Relaxed structures from a DFT study of Cu on Hf's site in HfO2 (Pca21)

They can include metastable forms and reference structures, such as a clean host or a free molecule. Learned potentials proposed many of the starting structures, and made any amorphous part.

A periodic cell (CuHf31O64, charge +2, atomic moments summing to 0.9 μB), relaxed in r2SCAN:
96
Lattice="10.4923 0 0 5.2462 -10.0601 0 5.2462 0 -10.1175" pbc="T T T"
Hf 15.895 -8.862 -10.112
Hf 13.323 -6.053 -10.072
Hf 10.65 -3.871 -10.104
Hf 15.883 -3.807 -10.102
Hf 18.362 -6.147 -10.013
Cu 10.972 -9.1 -9.773
O 14.553 -9.868 -8.865
O 19.824 -9.927 -8.883
O 11.866 -5.228 -8.826
O 17.103 -5.172 -8.805
O 9.237 -4.812 -8.837
O 14.497 -4.807 -8.833
O 6.694 -0.25 -8.789
O 11.932 -0.138 -8.846
O 16.476 -7.808 -8.367
O 8.639 -7.226 -8.41
O 13.811 -7.195 -8.338
O 5.942 -2.846 -8.288
O 11.184 -2.843 -8.335
O 8.557 -2.133 -8.307
O 13.8 -2.147 -8.272
O 11.207 -7.986 -8.216
Hf 18.209 -8.858 -7.594
Hf 10.293 -6.188 -7.568
Hf 10.339 -1.165 -7.575
Hf 13.008 -8.865 -7.521
Hf 15.542 -6.192 -7.548
Hf 7.693 -3.818 -7.544
Hf 12.904 -3.828 -7.539
Hf 5.059 -1.202 -7.536
O 9.066 -9.872 -6.34
O 14.342 -9.882 -6.324
O 6.429 -5.202 -6.309
O 11.67 -5.203 -6.295
O 9.054 -4.868 -6.321
O 14.292 -4.841 -6.301
O 6.47 -0.185 -6.314
O 11.706 -0.185 -6.311
O 7.147 -7.865 -5.847
O 12.402 -7.866 -5.782
O 9.759 -7.221 -5.814
O 15 -7.217 -5.802
O 7.148 -2.846 -5.767
O 12.381 -2.848 -5.767
O 4.514 -2.167 -5.753
O 9.77 -2.193 -5.809
Hf 10.655 -8.884 -5.063
Hf 15.905 -8.884 -5.069
Hf 8.029 -6.218 -5.054
Hf 13.268 -1.178 -5.051
Hf 13.272 -6.19 -5.018
Hf 5.408 -3.836 -5.05
Hf 10.643 -3.837 -5.007
Hf 8.047 -1.168 -5.044
O 9.259 -9.868 -3.809
O 14.533 -9.865 -3.824
O 6.652 -5.205 -3.795
O 11.916 -5.216 -3.757
O 9.274 -4.864 -3.787
O 14.537 -4.826 -3.776
O 6.642 -0.195 -3.794
O 11.891 -0.209 -3.752
O 6.013 -7.854 -3.36
O 11.192 -7.865 -3.278
O 8.573 -7.225 -3.272
O 5.952 -2.845 -3.253
O 8.6 -2.192 -3.283
O 13.892 -7.22 -3.224
O 11.2 -2.865 -3.201
O 3.311 -2.184 -3.245
Hf 7.693 -8.917 -2.594
Hf 5.151 -6.175 -2.628
Hf 12.934 -8.893 -2.544
Hf 10.299 -6.208 -2.531
Hf 12.928 -3.861 -2.498
Hf 7.692 -3.824 -2.529
Hf 5.062 -1.171 -2.543
Hf 10.273 -1.134 -2.475
O 14.155 -10.005 -1.37
O 9.008 -9.867 -1.271
O 6.45 -5.189 -1.269
O 9.075 -4.796 -1.254
O 11.639 -5.214 -1.223
O 3.837 -5.133 -1.23
O 6.352 -0.157 -1.25
O 1.181 -0.133 -1.17
O 6.984 -7.69 -0.835
O 4.496 -2.242 -0.77
O 12.459 -7.85 -0.745
O 5.512 -7.59 -0.746
O 9.654 -7.232 -0.749
O 1.927 -2.89 -0.696
O 7.142 -2.85 -0.725
O 9.777 -2.164 -0.703
Hf 2.824 -1.205 -0.018
Hf 8.012 -1.161 -0.015

A periodic cell (CuHf31O64, charge +5), relaxed in r2SCAN:
96
Lattice="10.4923 0 0 5.2462 -10.0601 0 5.2462 0 -10.1175" pbc="T T T"
Hf 15.929 -8.866 -10.092
Hf 10.658 -3.889 -10.1
Hf 15.932 -3.843 -10.093
Hf 8.114 -1.204 -10.089
Hf 18.451 -6.172 -10.007
Hf 13.356 -6.058 -10.047
Hf 13.209 -1.218 -10.047
O 6.617 -0.093 -8.86
O 14.583 -9.881 -8.826
O 19.792 -9.939 -8.811
O 11.819 -5.302 -8.788
O 17.125 -5.201 -8.81
O 9.209 -4.763 -8.819
O 14.507 -4.834 -8.815
O 11.928 -0.151 -8.812
O 16.497 -7.812 -8.336
O 8.769 -7.242 -8.342
O 13.742 -7.237 -8.323
O 11.191 -2.869 -8.318
O 5.946 -2.832 -8.292
O 13.795 -2.183 -8.244
O 8.558 -2.103 -8.242
Hf 18.204 -8.838 -7.555
Hf 7.658 -3.795 -7.555
Hf 13.105 -8.965 -7.515
Hf 15.549 -6.198 -7.525
Hf 10.212 -6.002 -7.461
Hf 12.911 -3.85 -7.517
Hf 5.062 -1.212 -7.487
Hf 10.374 -1.193 -7.535
O 9.09 -9.851 -6.315
O 14.363 -9.876 -6.278
O 6.428 -5.2 -6.303
O 14.289 -4.856 -6.29
O 9.057 -4.809 -6.297
O 6.494 -0.169 -6.332
O 11.72 -0.16 -6.295
O 11.667 -5.159 -6.247
O 12.308 -7.806 -5.974
O 7.133 -7.851 -5.792
O 9.749 -7.196 -5.797
O 14.973 -7.239 -5.789
O 7.138 -2.836 -5.754
O 12.387 -2.823 -5.759
O 4.524 -2.159 -5.733
O 9.79 -2.159 -5.728
Hf 10.665 -8.872 -5.058
Hf 15.912 -8.878 -5.031
Hf 8.031 -6.21 -5.02
Hf 13.244 -6.199 -5.038
Hf 5.404 -3.842 -5.039
Hf 10.667 -3.817 -4.966
Hf 8.032 -1.184 -5.019
Hf 13.279 -1.165 -5.044
O 9.269 -9.851 -3.785
O 14.521 -9.858 -3.759
O 6.651 -5.205 -3.787
O 9.28 -4.86 -3.766
O 14.523 -4.814 -3.783
O 6.651 -0.172 -3.787
O 11.897 -0.202 -3.772
O 11.925 -5.213 -3.738
O 6.011 -7.871 -3.256
O 11.258 -7.848 -3.29
O 13.891 -7.222 -3.255
O 8.589 -7.228 -3.24
O 11.226 -2.872 -3.175
O 5.971 -2.847 -3.223
O 3.336 -2.174 -3.221
O 8.601 -2.191 -3.234
Hf 7.731 -8.94 -2.576
Hf 5.141 -6.141 -2.634
Hf 10.311 -1.183 -2.561
Hf 12.945 -8.875 -2.51
Hf 10.334 -6.19 -2.505
Hf 7.707 -3.859 -2.508
Hf 12.974 -3.882 -2.471
Hf 5.085 -1.162 -2.521
O 6.497 -5.241 -1.251
O 1.274 -0.261 -1.279
O 9.074 -9.854 -1.24
O 14.352 -9.928 -1.213
O 11.702 -5.233 -1.214
O 3.858 -5.002 -1.233
O 9.133 -4.775 -1.237
O 6.465 -0.18 -1.24
O 4.77 -7.232 -0.753
O 12.455 -7.856 -0.723
O 7.058 -7.808 -0.658
O 9.684 -7.224 -0.726
O 1.957 -2.893 -0.652
O 7.166 -2.893 -0.686
O 4.539 -2.206 -0.721
O 9.818 -2.116 -0.657
Cu 5.292 -9.907 -0.004
O 5.773 -7.843 -0.018

A periodic cell (CuHf31O64, charge +4, atomic moments summing to 0.9 μB), relaxed in r2SCAN:
96
Lattice="10.4923 0 0 5.2462 -10.0601 0 5.2462 0 -10.1175" pbc="T T T"
Hf 15.93 -8.87 -10.096
Hf 10.658 -3.893 -10.105
Hf 15.928 -3.829 -10.098
Hf 8.115 -1.204 -10.093
Hf 13.218 -1.226 -10.054
Hf 18.435 -6.163 -10.009
Hf 13.366 -6.053 -10.049
O 6.621 -0.086 -8.867
O 14.586 -9.881 -8.828
O 19.796 -9.94 -8.812
O 11.815 -5.313 -8.79
O 17.12 -5.197 -8.808
O 9.203 -4.763 -8.821
O 14.504 -4.833 -8.817
O 11.932 -0.153 -8.818
O 16.494 -7.813 -8.335
O 8.77 -7.243 -8.348
O 13.742 -7.237 -8.323
O 11.184 -2.875 -8.316
O 5.943 -2.831 -8.288
O 13.793 -2.184 -8.242
O 8.552 -2.095 -8.238
Hf 18.201 -8.84 -7.557
Hf 7.651 -3.787 -7.556
Hf 13.103 -8.965 -7.517
Hf 15.545 -6.2 -7.521
Hf 10.206 -6 -7.459
Hf 12.907 -3.848 -7.519
Hf 5.058 -1.213 -7.49
Hf 10.372 -1.197 -7.536
O 9.087 -9.852 -6.316
O 14.36 -9.877 -6.279
O 6.422 -5.196 -6.303
O 14.281 -4.858 -6.292
O 9.049 -4.812 -6.299
O 6.492 -0.168 -6.336
O 11.716 -0.157 -6.3
O 11.661 -5.157 -6.247
O 12.312 -7.809 -5.974
O 7.14 -7.854 -5.794
O 9.752 -7.193 -5.794
O 14.98 -7.233 -5.781
O 7.141 -2.836 -5.752
O 12.39 -2.824 -5.76
O 4.528 -2.155 -5.731
O 9.793 -2.156 -5.725
Hf 10.666 -8.872 -5.06
Hf 15.914 -8.875 -5.023
Hf 8.029 -6.218 -5.013
Hf 13.245 -6.205 -5.032
Hf 5.407 -3.836 -5.036
Hf 10.67 -3.812 -4.958
Hf 8.035 -1.183 -5.015
Hf 13.279 -1.168 -5.037
O 14.522 -9.863 -3.761
O 9.268 -9.849 -3.788
O 6.651 -5.202 -3.791
O 9.279 -4.859 -3.769
O 14.525 -4.814 -3.789
O 6.65 -0.168 -3.792
O 11.895 -0.199 -3.777
O 11.927 -5.208 -3.74
O 6.014 -7.874 -3.255
O 11.257 -7.85 -3.294
O 8.588 -7.219 -3.231
O 13.885 -7.213 -3.241
O 5.971 -2.855 -3.219
O 11.223 -2.875 -3.176
O 3.332 -2.163 -3.215
O 8.592 -2.182 -3.225
Hf 5.144 -6.145 -2.65
Hf 7.734 -8.938 -2.582
Hf 10.31 -1.193 -2.557
Hf 12.952 -8.868 -2.514
Hf 10.336 -6.194 -2.508
Hf 7.706 -3.853 -2.509
Hf 12.977 -3.865 -2.473
Hf 5.082 -1.172 -2.525
O 6.495 -5.253 -1.254
O 1.279 -0.26 -1.283
O 9.078 -9.854 -1.243
O 14.353 -9.925 -1.212
O 11.698 -5.23 -1.213
O 3.86 -5.012 -1.234
O 9.132 -4.775 -1.238
O 6.467 -0.185 -1.244
O 12.46 -7.858 -0.72
O 4.783 -7.24 -0.749
O 9.688 -7.222 -0.721
O 7.168 -2.907 -0.676
O 4.543 -2.209 -0.718
O 9.822 -2.116 -0.654
O 7.063 -7.813 -0.647
O 1.964 -2.899 -0.644
Cu 5.294 -9.918 -0.007
O 5.778 -7.836 -0.018

A periodic cell (CuHf31O64, charge -1, atomic moments summing to 1.9 μB), relaxed in r2SCAN:
96
Lattice="10.4923 0 0 5.2462 -10.0601 0 5.2462 0 -10.1175" pbc="T T T"
Hf 18.574 -6.265 -10.099
Hf 13.279 -6.2 -10.108
Cu 10.836 -8.773 -9.914
O 14.532 -9.876 -8.871
O 19.803 -9.846 -8.92
O 17.166 -5.228 -8.851
O 6.668 -0.158 -8.859
O 11.912 -0.188 -8.872
O 11.914 -5.213 -8.842
O 9.292 -4.824 -8.84
O 14.537 -4.837 -8.846
O 16.454 -7.888 -8.32
O 8.577 -7.181 -8.273
O 13.835 -7.203 -8.314
O 11.208 -2.852 -8.326
O 5.961 -2.844 -8.329
O 8.561 -2.163 -8.316
O 13.826 -2.157 -8.296
O 11.218 -7.869 -8.17
Hf 12.962 -8.884 -7.585
Hf 18.215 -8.894 -7.623
Hf 10.311 -6.175 -7.557
Hf 15.578 -6.208 -7.586
Hf 7.692 -3.855 -7.587
Hf 12.949 -3.846 -7.575
Hf 10.323 -1.175 -7.609
Hf 5.078 -1.141 -7.637
O 9.093 -9.869 -6.353
O 14.343 -9.881 -6.346
O 6.445 -5.219 -6.319
O 11.698 -5.205 -6.31
O 9.062 -4.845 -6.308
O 14.32 -4.846 -6.316
O 6.47 -0.2 -6.34
O 11.72 -0.2 -6.349
O 7.182 -7.897 -5.802
O 12.433 -7.897 -5.763
O 15.041 -7.215 -5.793
O 7.165 -2.865 -5.785
O 12.414 -2.857 -5.779
O 4.55 -2.175 -5.795
O 9.798 -2.185 -5.818
O 9.8 -7.195 -5.747
Hf 10.674 -8.894 -5.066
Hf 15.928 -8.902 -5.082
Hf 8.059 -1.186 -5.07
Hf 13.306 -1.176 -5.071
Hf 8.037 -6.225 -5.04
Hf 13.308 -6.21 -5.038
Hf 5.418 -3.855 -5.046
Hf 10.665 -3.844 -5.029
O 9.288 -9.886 -3.813
O 14.548 -9.881 -3.84
O 6.68 -5.22 -3.787
O 11.923 -5.228 -3.793
O 9.302 -4.87 -3.79
O 14.553 -4.87 -3.776
O 6.67 -0.207 -3.808
O 11.913 -0.199 -3.813
O 5.955 -7.893 -3.291
O 11.18 -7.9 -3.263
O 5.953 -2.861 -3.254
O 3.328 -2.197 -3.272
O 8.593 -2.222 -3.316
O 8.556 -7.219 -3.228
O 13.823 -7.221 -3.245
O 11.2 -2.87 -3.237
Hf 7.649 -8.908 -2.499
Hf 12.941 -8.912 -2.534
Hf 5.084 -6.267 -2.478
Hf 10.317 -6.226 -2.527
Hf 7.705 -3.861 -2.532
Hf 12.945 -3.874 -2.52
Hf 5.063 -1.183 -2.537
Hf 10.31 -1.154 -2.494
O 14.166 -10.052 -1.402
O 9.058 -9.885 -1.278
O 6.454 -5.218 -1.258
O 11.697 -5.241 -1.269
O 9.07 -4.858 -1.263
O 1.221 -0.223 -1.278
O 6.381 -0.183 -1.272
O 3.829 -4.885 -1.249
O 7.169 -7.887 -0.703
O 12.406 -7.906 -0.726
O 4.57 -7.249 -0.684
O 9.773 -7.214 -0.726
O 1.928 -2.88 -0.725
O 7.153 -2.855 -0.743
O 4.519 -2.196 -0.74
O 9.785 -2.223 -0.724
Hf 10.653 -8.891 -0.009
Hf 5.418 -3.858 -0.005
Hf 10.677 -3.877 -0.005
Hf 2.764 -1.164 -0.024
Hf 8.048 -1.173 -0.016

A periodic cell (CuHf31O64, charge -3), relaxed in r2SCAN:
96
Lattice="10.4923 0 0 5.2462 -10.0601 0 5.2462 0 -10.1175" pbc="T T T"
Hf 15.925 -3.883 -10.09
Hf 10.659 -3.848 -10.116
Hf 13.323 -1.15 -10.101
Cu 10.715 -8.187 -9.712
O 14.527 -9.898 -8.864
O 9.279 -4.847 -8.862
O 11.866 -0.228 -8.872
O 19.69 -9.902 -8.832
O 11.903 -5.25 -8.833
O 17.146 -5.25 -8.84
O 14.534 -4.866 -8.839
O 6.715 -0.287 -8.758
O 16.441 -7.926 -8.286
O 13.809 -7.24 -8.313
O 5.95 -2.885 -8.281
O 11.216 -2.888 -8.293
O 8.609 -2.217 -8.282
O 13.848 -2.221 -8.295
O 8.551 -7.178 -8.248
O 11.188 -7.956 -7.839
Hf 12.932 -8.944 -7.569
Hf 18.226 -8.934 -7.633
Hf 15.573 -6.23 -7.591
Hf 7.692 -3.871 -7.589
Hf 12.961 -3.876 -7.577
Hf 10.321 -1.196 -7.608
Hf 5.094 -1.111 -7.646
Hf 10.307 -6.207 -7.535
O 11.742 -0.217 -6.363
O 9.116 -9.858 -6.313
O 14.357 -9.904 -6.34
O 6.45 -5.235 -6.316
O 11.714 -5.231 -6.293
O 14.335 -4.857 -6.322
O 9.078 -4.85 -6.311
O 6.477 -0.238 -6.267
O 7.199 -7.909 -5.787
O 15.056 -7.214 -5.791
O 7.19 -2.883 -5.762
O 12.434 -2.874 -5.756
O 4.559 -2.178 -5.778
O 9.818 -2.185 -5.775
O 9.813 -7.163 -5.666
O 12.501 -7.962 -5.626
Hf 10.7 -8.885 -5.052
Hf 15.947 -8.913 -5.089
Hf 5.431 -3.853 -5.052
Hf 13.324 -1.173 -5.059
Hf 8.044 -6.233 -5.024
Hf 13.309 -6.221 -5.035
Hf 10.679 -3.855 -5.02
Hf 8.067 -1.187 -5.038
O 11.912 -0.176 -3.855
O 9.314 -9.897 -3.799
O 14.562 -9.87 -3.828
O 6.699 -5.193 -3.788
O 11.929 -5.222 -3.777
O 9.31 -4.855 -3.779
O 14.553 -4.854 -3.794
O 6.693 -0.203 -3.762
O 5.967 -7.873 -3.316
O 13.819 -7.2 -3.255
O 8.598 -2.214 -3.282
O 11.19 -7.911 -3.205
O 8.584 -7.215 -3.23
O 5.955 -2.851 -3.242
O 11.203 -2.862 -3.22
O 3.336 -2.181 -3.246
Hf 7.648 -8.907 -2.475
Hf 12.977 -8.898 -2.505
Hf 5.076 -6.241 -2.503
Hf 10.32 -6.229 -2.515
Hf 7.711 -3.851 -2.512
Hf 12.947 -3.849 -2.503
Hf 5.087 -1.159 -2.512
Hf 10.346 -1.127 -2.463
O 14.206 -10.047 -1.383
O 1.382 -0.374 -1.366
O 9.119 -9.835 -1.26
O 6.442 -5.198 -1.257
O 11.716 -5.244 -1.261
O 9.075 -4.854 -1.26
O 3.843 -4.789 -1.266
O 6.423 -0.183 -1.254
O 7.232 -7.83 -0.812
O 4.445 -7.16 -0.837
O 12.413 -7.919 -0.684
O 9.829 -7.177 -0.685
O 1.944 -2.923 -0.655
O 7.164 -2.853 -0.715
O 4.537 -2.16 -0.709
O 9.809 -2.219 -0.701
Hf 10.652 -8.901 -0.002
Hf 8.029 -6.231 -0.002
Hf 13.327 -6.226 -0.011
Hf 2.745 -1.135 -0.007

A periodic cell (CuHf63O128, charge -3), relaxed in r2SCAN:
192
Lattice="0 10.0601 10.1175 0 10.0601 -10.1175 -10.4923 10.0601 0" pbc="T T T"
O -3.853 14.914 -8.852
O -6.458 15.276 -8.86
O -1.335 10.227 -8.82
O -9.026 19.852 -8.762
O -7.137 17.921 -8.281
O -1.959 12.965 -8.244
Hf -0.166 8.971 -7.654
Hf -2.774 11.207 -7.625
Hf -5.416 13.918 -7.593
Hf -8.052 16.277 -7.579
O -1.392 10.279 -6.308
O -4.045 14.905 -6.323
O -6.666 15.272 -6.324
O -9.274 19.901 -6.274
O -0.704 7.9 -5.772
O -5.939 12.915 -5.788
O -8.562 17.251 -5.753
O -3.335 17.271 -5.785
O -5.953 17.95 -5.762
O -3.315 12.226 -5.749
O -0.701 12.979 -5.659
O -8.503 22.242 -5.616
Hf -2.425 8.894 -5.067
Hf -5.06 11.238 -5.058
Hf -10.326 16.28 -5.059
Hf -5.074 16.268 -5.053
Hf -10.302 21.314 -5.069
Hf -7.692 13.91 -5.045
Hf -2.463 13.916 -5.035
Hf -7.708 18.95 -5.048
O -1.213 5.223 -3.803
O -3.819 9.878 -3.802
O -6.439 10.23 -3.807
O -1.201 10.263 -3.793
O -9.055 14.928 -3.804
O -3.832 14.919 -3.787
O -6.446 15.289 -3.792
O -1.205 15.28 -3.782
O -9.083 19.932 -3.772
O -3.825 19.94 -3.792
O -6.458 20.317 -3.791
O -9.074 24.974 -3.769
O -7.131 12.907 -3.28
O -1.905 17.916 -3.298
O -1.92 7.902 -3.243
O -4.535 12.234 -3.243
O -1.939 12.938 -3.204
O -9.797 17.275 -3.245
O -4.548 17.278 -3.247
O -7.178 17.955 -3.234
O -9.81 22.288 -3.2
O -7.172 23.001 -3.207
Hf -0.195 3.828 -2.521
Hf -2.798 6.214 -2.532
Hf -5.419 8.898 -2.522
Hf -0.173 8.9 -2.529
Hf -8.086 11.225 -2.49
Hf -2.792 11.234 -2.53
Hf -5.427 13.914 -2.524
Hf -0.18 13.926 -2.516
Hf -8.052 16.265 -2.526
Hf -2.793 16.286 -2.516
Hf -5.428 18.956 -2.52
Hf -8.056 21.307 -2.527
O -1.563 20.145 -1.386
O -1.429 5.293 -1.263
O -4.017 9.871 -1.272
O -6.593 10.303 -1.266
O -1.413 10.259 -1.269
O -9.31 14.933 -1.271
O -4.042 14.907 -1.262
O -6.671 15.286 -1.27
O -1.425 15.277 -1.261
O -9.297 19.94 -1.263
O -4.118 19.964 -1.264
O -6.7 20.308 -1.265
O -9.293 24.953 -1.251
O -0.827 2.903 -0.853
O -8.502 12.316 -0.838
O -3.342 7.221 -0.724
O -5.96 7.897 -0.734
O -0.704 7.911 -0.708
O -3.318 12.228 -0.714
O -0.708 12.924 -0.705
O -5.906 12.958 -0.692
O -8.59 17.272 -0.718
O -3.343 17.274 -0.724
O -5.967 17.947 -0.711
O -0.695 17.925 -0.7
O -8.577 22.294 -0.703
O -3.366 22.296 -0.708
O -5.965 22.988 -0.719
O -8.544 27.268 -0.652
Hf -2.425 3.846 -0.003
Hf -5.085 6.218 0.002
Hf -7.741 8.943 -0.008
Hf -2.453 8.894 -0.003
Hf -5.076 11.238 -0.007
Hf -7.71 13.91 -0.001
Hf -2.457 13.921 0.001
Hf -10.341 16.264 -0.001
Hf -5.071 16.268 0.003
Hf -7.712 18.946 0.001
Hf -2.437 18.986 0.021
Hf -10.326 21.3 -0.001
Hf -5.102 21.301 0.007
Hf -7.701 23.989 0.002
Hf -10.315 26.334 0.032
Cu -10.169 12.057 0.389
O -1.228 5.239 1.262
O -3.831 9.878 1.259
O -6.442 10.242 1.257
O -1.214 10.253 1.254
O -9.093 14.898 1.281
O -3.834 14.904 1.262
O -6.454 15.29 1.275
O -1.21 15.257 1.264
O -9.093 19.931 1.251
O -3.902 19.912 1.253
O -6.488 20.311 1.263
O -9.075 24.947 1.28
O -4.535 7.213 1.802
O -1.925 7.89 1.804
O -4.553 12.236 1.82
O -7.188 12.906 1.808
O -1.928 12.912 1.807
O -9.79 17.265 1.814
O -4.55 17.259 1.821
O -7.176 17.947 1.813
O -1.897 17.906 1.811
O -9.795 22.29 1.805
O -4.55 22.286 1.816
O -7.162 22.976 1.8
O -9.799 27.31 1.841
O -9.82 12.176 2.279
Hf -2.806 6.2 2.526
Hf -5.431 8.883 2.531
Hf -0.181 8.887 2.52
Hf -8.06 11.196 2.548
Hf -2.808 11.235 2.531
Hf -5.44 13.914 2.532
Hf -0.174 13.917 2.533
Hf -8.053 16.26 2.542
Hf -2.794 16.27 2.533
Hf -5.427 18.953 2.523
Hf -8.047 21.295 2.518
Hf -0.203 3.87 2.59
O -1.43 5.235 3.808
O -4.044 9.877 3.792
O -6.655 10.238 3.799
O -1.422 10.242 3.772
O -9.285 14.912 3.827
O -4.056 14.904 3.79
O -6.67 15.28 3.798
O -1.422 15.282 3.787
O -9.284 19.937 3.759
O -4.024 19.927 3.784
O -6.658 20.314 3.785
O -9.304 24.965 3.799
O -0.699 7.888 4.321
O -3.337 12.236 4.328
O -5.947 12.926 4.346
O -0.719 12.916 4.314
O -8.575 17.274 4.349
O -3.325 17.265 4.348
O -5.949 17.949 4.333
O -8.57 22.309 4.299
Hf -10.317 21.292 5.04
Hf -2.438 8.886 5.072
Hf -5.073 11.236 5.063
Hf -7.696 13.921 5.092
Hf -2.455 13.92 5.051
Hf -10.321 16.289 5.1
Hf -5.076 16.271 5.061
Hf -7.696 18.962 5.066
O -1.196 10.261 6.287
O -3.831 14.912 6.317
O -6.445 15.283 6.326
O -9.088 19.964 6.259
O -1.94 12.914 6.813
O -9.774 22.325 6.796
O -4.563 12.245 6.859
O -9.787 17.277 6.896
O -4.545 17.273 6.865
O -7.162 17.947 6.862
Hf -2.787 11.237 7.612
Hf -5.416 13.924 7.597
Hf -8.054 16.291 7.622
Hf -0.161 8.95 7.663
O -9.101 19.764 8.743
O -4.04 14.916 8.848
O -6.658 15.282 8.852

A periodic cell (CuHf63O128, charge -1, atomic moments summing to 1.9 μB), relaxed in r2SCAN:
192
Lattice="0 10.0601 10.1175 0 10.0601 -10.1175 -10.4923 10.0601 0" pbc="T T T"
O -1.196 10.3 -8.909
O -3.835 14.903 -8.855
O -6.455 15.282 -8.852
O -9.083 19.972 -8.858
O -1.929 12.954 -8.254
O -7.183 17.965 -8.287
Hf -0.172 8.931 -7.634
Hf -2.781 11.236 -7.606
Hf -5.422 13.918 -7.582
Hf -8.05 16.274 -7.575
O -1.402 10.256 -6.346
O -4.046 14.903 -6.324
O -6.67 15.271 -6.32
O -9.273 19.924 -6.33
O -0.701 7.893 -5.78
O -3.322 12.228 -5.77
O -5.949 12.915 -5.768
O -8.573 17.254 -5.761
O -3.34 17.267 -5.789
O -5.956 17.943 -5.778
O -8.565 22.294 -5.762
O -0.701 12.934 -5.744
Hf -2.436 8.886 -5.068
Hf -5.069 11.229 -5.056
Hf -7.701 18.941 -5.054
Hf -10.313 21.298 -5.067
Hf -7.704 13.909 -5.04
Hf -2.455 13.911 -5.045
Hf -10.329 16.266 -5.041
Hf -5.075 16.264 -5.05
O -1.197 5.199 -3.772
O -3.823 9.87 -3.799
O -6.446 10.237 -3.795
O -1.205 10.246 -3.81
O -9.069 14.902 -3.784
O -3.829 14.905 -3.793
O -6.45 15.271 -3.791
O -1.2 15.264 -3.788
O -9.081 19.934 -3.801
O -3.834 19.922 -3.797
O -6.458 20.307 -3.794
O -9.072 24.967 -3.783
O -1.915 7.877 -3.256
O -1.907 17.909 -3.299
O -4.542 12.23 -3.246
O -7.17 12.91 -3.227
O -1.925 12.914 -3.237
O -9.789 17.265 -3.241
O -4.548 17.262 -3.247
O -7.174 17.942 -3.249
O -9.794 22.288 -3.246
O -7.173 22.977 -3.245
Hf -0.167 3.799 -2.473
Hf -2.787 6.188 -2.516
Hf -5.416 8.882 -2.527
Hf -0.175 8.886 -2.532
Hf -8.085 11.211 -2.483
Hf -2.797 11.23 -2.529
Hf -5.43 13.909 -2.518
Hf -0.176 13.911 -2.521
Hf -8.046 16.258 -2.523
Hf -2.793 16.27 -2.525
Hf -5.431 18.944 -2.524
Hf -8.049 21.293 -2.526
O -1.545 20.163 -1.378
O -4.031 9.867 -1.269
O -1.419 10.241 -1.276
O -6.628 10.263 -1.263
O -9.283 14.906 -1.255
O -4.048 14.896 -1.258
O -6.668 15.275 -1.262
O -1.425 15.266 -1.262
O -9.3 19.932 -1.269
O -4.109 19.947 -1.262
O -6.693 20.301 -1.263
O -9.292 24.953 -1.259
O -1.418 5.184 -1.244
O -0.682 2.828 -0.655
O -3.328 7.201 -0.72
O -5.956 7.887 -0.724
O -0.716 7.875 -0.728
O -8.585 12.221 -0.675
O -3.336 12.232 -0.721
O -5.964 12.916 -0.707
O -0.713 12.912 -0.716
O -8.585 17.263 -0.717
O -3.339 17.27 -0.732
O -5.966 17.938 -0.718
O -0.706 17.917 -0.713
O -8.581 22.296 -0.719
O -3.337 22.283 -0.713
O -5.963 22.976 -0.724
O -8.554 27.29 -0.689
Hf -2.425 3.808 0.026
Hf -5.075 6.199 -0.004
Hf -7.721 8.909 -0.02
Hf -2.454 8.886 0.001
Hf -5.074 11.229 0.001
Hf -7.704 13.915 0.016
Hf -2.455 13.915 0.006
Hf -10.323 16.26 0.007
Hf -5.074 16.265 0.001
Hf -7.705 18.94 0.004
Hf -2.445 18.968 -0.012
Hf -10.323 21.296 0
Hf -5.089 21.297 0.005
Hf -7.703 23.981 0.006
Hf -10.316 26.326 0.012
Cu -10.194 11.381 0.236
O -1.211 5.238 1.28
O -3.834 9.875 1.259
O -1.21 10.248 1.25
O -6.455 10.251 1.265
O -9.083 14.903 1.278
O -3.826 14.912 1.267
O -6.455 15.283 1.27
O -1.209 15.284 1.274
O -9.079 19.937 1.256
O -3.833 19.937 1.26
O -6.456 20.303 1.265
O -9.076 24.962 1.278
O -4.548 7.205 1.804
O -1.924 7.889 1.805
O -4.544 12.241 1.811
O -7.163 12.926 1.823
O -1.92 12.917 1.811
O -9.784 17.27 1.806
O -4.536 17.268 1.809
O -7.164 17.949 1.816
O -1.913 17.977 1.824
O -9.789 22.295 1.809
O -4.538 22.299 1.812
O -7.159 22.973 1.804
O -9.786 27.339 1.812
O -9.779 12.246 1.949
Hf -2.804 6.204 2.529
Hf -5.426 8.884 2.531
Hf -0.177 8.889 2.524
Hf -8.021 11.23 2.536
Hf -2.802 11.235 2.533
Hf -5.416 13.923 2.538
Hf -0.174 13.916 2.539
Hf -8.045 16.273 2.544
Hf -2.789 16.279 2.537
Hf -5.413 18.949 2.534
Hf -8.043 21.295 2.529
Hf -0.19 3.894 2.562
O -1.428 5.224 3.806
O -4.044 9.878 3.788
O -6.658 10.247 3.799
O -1.417 10.244 3.772
O -9.291 14.92 3.812
O -4.04 14.91 3.795
O -6.666 15.28 3.796
O -1.422 15.278 3.805
O -9.284 19.933 3.777
O -4.029 19.932 3.786
O -6.657 20.311 3.79
O -9.3 24.967 3.803
O -0.704 7.885 4.318
O -3.329 12.235 4.342
O -5.953 12.918 4.341
O -0.709 12.913 4.336
O -8.572 17.272 4.349
O -3.327 17.267 4.34
O -5.945 17.947 4.34
O -8.574 22.3 4.323
Hf -2.442 8.883 5.061
Hf -5.073 11.234 5.066
Hf -7.694 13.925 5.075
Hf -2.441 13.911 5.078
Hf -10.324 16.288 5.093
Hf -5.069 16.267 5.067
Hf -7.691 18.957 5.067
Hf -10.318 21.285 5.052
O -1.203 10.248 6.286
O -3.823 14.904 6.323
O -6.446 15.275 6.323
O -9.077 19.946 6.297
O -4.556 12.236 6.861
O -1.919 12.908 6.885
O -9.785 17.268 6.887
O -4.532 17.257 6.873
O -7.159 17.942 6.867
O -9.781 22.29 6.852
Hf -0.178 8.925 7.635
Hf -2.798 11.214 7.596
Hf -5.417 13.913 7.593
Hf -8.047 16.273 7.606
O -4.045 14.9 8.847
O -9.203 19.845 8.812
O -6.662 15.271 8.852
